Computed properties of Rb6Te5Se (P31m)

Rb6Te5Se was built from RbSe (P-62m) by replacing 83.3% of the Se by Te in an ordered pattern.

Structure relaxed by HSE06 in the program VASP. Also run on that structure: PBEsol+D3(BJ) (GPAW). Relaxed separately: r2SCAN (VASP) and PBEsol (VASP).

Computing times, on virtual CPUs of a shared Intel Xeon server
Method | k-points | One run
HSE06 (VASP) | 2×2×3 | not given
PBEsol (VASP) | 4×4×5 | not given
r2SCAN (VASP) | 4×4×5 | not given
PBEsol+D3(BJ) (GPAW) | 4×4×5 | 3.7 min on 2 CPUs
PBE0 (VASP) | 2×2×3 | not given
One run is the wall time to compute the 12-atom cell from scratch, at fixed geometry with those k-points, plus any analysis of its bands, orbitals and charges, which differs between methods. Semilocal runs correct the energies, forces and stresses of HSE06 (VASP) for a coarse k-mesh, and a single run's time leaves them out.

Spin-orbit coupling is left out of the properties listed below, though the crystal holds Te. The HSE06 k-mesh is coarse, which can put its gap about 0.05 eV off.

{"space_group": "P31m (No. 157)", "abc_angstrom": [9.92, 9.92, 6.625], "angles": [90, 90, 120], "sites": [["Te", "1a", 0, 0, 0.311], ["Se", "1a", 0, 0, 0.701], ["Te", "2b", 0.3333, 0.6667, 0.2099], ["Te", "2b", 0.3333, 0.6667, 0.7886], ["Rb", "3c", 0, 0.3094, 0.9923], ["Rb", "3c", 0, 0.6567, 0.5047]]}

Rb has 1 Se at 3.63 to 3.65 and 5 Te at 3.64 to 3.80 Å.

Property | HSE06 | r2SCAN | PBEsol | PBEsol+D3(BJ)
Band gap (eV) | 1.29 | 0.74 | 0.06 | 0.46
Formation energy (eV/atom) | −0.975 | −1.039 | −0.829 | n/a
Volume per atom (Å³) | 47.05 | 46.74 | 43.65 | n/a
Harmonic-mean electron mass (m_e) | n/a | 0.272 | n/a | n/a
Harmonic-mean hole mass (m_e) | n/a | 1.41 | n/a | n/a

In HSE06 the gap is indirect; the valence edge is mainly Te p.

At 0 K, PBEsol finds it unstable, with imaginary vibration at the zone centre (down to 38i cm⁻¹). The machine-learned potential SevenNet-0+D3(BJ) relaxes the crystal into a higher symmetry, or very nearly so.